Relaxed structures: SnSi

Films of SnSi with (100) faces were cut to different thicknesses. Each has the bulk's composition, and bare surfaces. The in-plane lattice was held at the bulk's, and all atoms relaxed.

SnSi (I-4m2), relaxed in PBE (GPAW):
{"group": "I-4m2", "cell": {"a": 5.359, "c": 3.043}, "sites": [["Si", "2c", 0, 0.5, 0.25], ["Sn", "2a", 0, 0, 0]]}

The (100) surface of SnSi (I-4m2), 8.0 Å film, relaxed in PBE (GPAW):
6
Lattice="5.3588 0 0 0 3.0428 0 0 0 18.3622" pbc="T T F"
Sn 2.679 1.602 6.394
Si 0 1.89 6.758
Sn 0 0.288 9.181
Si 2.679 1.096 9.181
Si 0 1.89 11.604
Sn 2.679 1.602 11.969

The (100) surface of SnSi (I-4m2), 10.7 Å film, relaxed in PBE (GPAW):
8
Lattice="5.3588 0 0 0 3.0428 0 0 0 21.0432" pbc="T T F"
Si 0 2.443 6.421
Sn 2.679 1.594 6.608
Sn 0 2.864 9.102
Si 2.679 0.706 9.239
Si 0 2.227 11.804
Sn 2.679 1.342 11.941
Sn 0 0.073 14.435
Si 2.679 0.922 14.623

The (100) surface of SnSi (I-4m2), 13.4 Å film, relaxed in PBE (GPAW):
10
Lattice="5.3588 0 0 0 3.0428 0 0 0 23.7243" pbc="T T F"
Sn 2.679 1.573 6.402
Si 0 1.847 6.83
Si 2.679 0.919 9.123
Sn 0 0.158 9.244
Sn 2.679 1.633 11.862
Si 0 2.304 11.862
Sn 0 0.158 14.481
Si 2.679 0.919 14.601
Si 0 1.847 16.894
Sn 2.679 1.573 17.323

The (100) surface of SnSi (I-4m2), 16.1 Å film, relaxed in PBE (GPAW):
12
Lattice="5.3588 0 0 0 3.0428 0 0 0 26.4054" pbc="T T F"
Sn 2.679 1.485 6.414
Si 0 1.882 6.81
Si 2.679 0.865 9.101
Sn 0 0.134 9.266
Sn 2.679 1.635 11.827
Si 0 2.368 11.944
Si 2.679 0.846 14.462
Sn 0 0.113 14.578
Sn 2.679 1.655 17.14
Si 0 2.386 17.304
Si 2.679 0.36 19.596
Sn 0 3.007 19.991
